Relaxed structures: Ta3Si3C4Ge2

In Ta3Si3C4Ge2 at 20 GPa, every Ta atom was replaced by Nb or Pb. Each began in the structure of Ta3Si3C4Ge2, and the atoms and the lattice relaxed at 20 GPa within its symmetry.

Nb3Si3C4Ge2 (P3m1), at 20 GPa, relaxed in PBE (VASP):
{"group": "P3m1", "cell": {"a": 3.048, "c": 19.399}, "sites": [["C", "1b", "1/3", "2/3", 0.657], ["C", "1b", "1/3", "2/3", 0.9385], ["C", "1c", "2/3", "1/3", 0.0988], ["C", "1c", "2/3", "1/3", 0.7822], ["Ge", "1b", "1/3", "2/3", 0.2463], ["Ge", "1c", "2/3", "1/3", 0.4774], ["Nb", "1b", "1/3", "2/3", 0.836], ["Nb", "1c", "2/3", "1/3", 0.3494], ["Nb", "1c", "2/3", "1/3", 0.9886], ["Si", "1b", "1/3", "2/3", 0.1242], ["Si", "1b", "1/3", "2/3", 0.5627], ["Si", "1c", "2/3", "1/3", 0.689]]}
